GeSi4C (Cm)

The starting structure is that of Si (Fd-3m), with 1/6 of the Si replaced by C and 1/6 of the Si replaced by Ge in one ordered arrangement.

Method
The geometry is from PBE (VASP, 520 eV cutoff) under symmetry constraints. Values from the machine-learned potential PET-MAD-S 1.6 follow a separate relaxation.

Computing times, on virtual CPUs of a shared server
Method | k-points | One run
PBE (VASP) | 11×8×11 | not given
rSCAN (GPAW) | 11×8×11 | 4.9 min on 8 CPUs
PET-MAD-S 1.6 | n/a | under 1 s on 1 CPU
One run is the wall time to compute the 6-atom cell from scratch, at fixed geometry with those k-points, plus any analysis of its bands, orbitals and charges, which differs between methods.

The density of states is a broadened average over interpolated bands, and can be 20% or more from the value at the Fermi level itself. The formation energy's elemental references include diamond-cubic C.

Structure
The crystal is monoclinic (Cm). Its primitive cell in JSON:
{"lattice_angstrom": [[0.0, -3.5969, 0.0], [-2.2168, 0.0, 4.6749], [-3.8663, 1.7985, -4.6687]], "species": ["C", "Si", "Si", "Si", "Si", "Ge"], "fractional": [[0.1623, 0.4077, 0.3246], [0.5067, 0.7547, 0.0134], [0.8304, 0.0948, 0.6608], [0.6648, 0.2192, 0.3296], [0.0223, 0.4893, 0.0447], [0.3134, 0.7844, 0.6269]]}

Properties
Property | Method and value
Formation energy (eV/atom) | PBE gives 0.193, PET-MAD-S 1.6 gives 0.194
Volume per atom (Å³) | PBE gives 17.04, PET-MAD-S 1.6 gives 16.70
Bulk modulus (GPa) | PET-MAD-S 1.6 gives 109
Density of states at E_F (states/eV per atom) | PBE gives 0.07

It has no band gap in PBE.

Stability
At 0 K, PET-MAD-S 1.6 finds no imaginary vibration in a supercell of 48 atoms. In PBE it is unstable against its elements.